Relaxed structures: Ce2BiO2

Films of Ce2BiO2 with (101) faces were cut to different thicknesses. Each has the bulk's composition, and bare surfaces. The in-plane lattice was held at the bulk's, and all atoms relaxed.

The (101) surface of Ce2BiO2 (I4/mmm), 3.8 Å film, spin-polarized, relaxed in PBEsol (VASP):
5
Lattice="6.9763 0 0 -1.1316 3.8091 0 0 0 15.6031" pbc="T T F"
O 2.026 0.602 6.803
Ce 0.457 2.208 6.925
Bi 4.713 3.473 7.802
Ce 3.124 0.928 8.679
O 1.555 2.535 8.8

The (101) surface of Ce2BiO2 (I4/mmm), 7.6 Å film, spin-polarized, relaxed in PBEsol (VASP):
10
Lattice="6.9763 0 0 -1.1316 3.8091 0 0 0 19.3973" pbc="T T F"
Ce 0.429 2.2 6.733
O 1.951 0.58 6.782
Bi 4.605 3.441 7.795
O 1.168 2.419 8.763
Ce 2.866 0.851 8.938
Ce -0.416 1.949 10.46
O 1.282 0.381 10.634
Bi 3.689 3.169 11.602
O 0.499 2.221 12.616
Ce 2.021 0.6 12.664
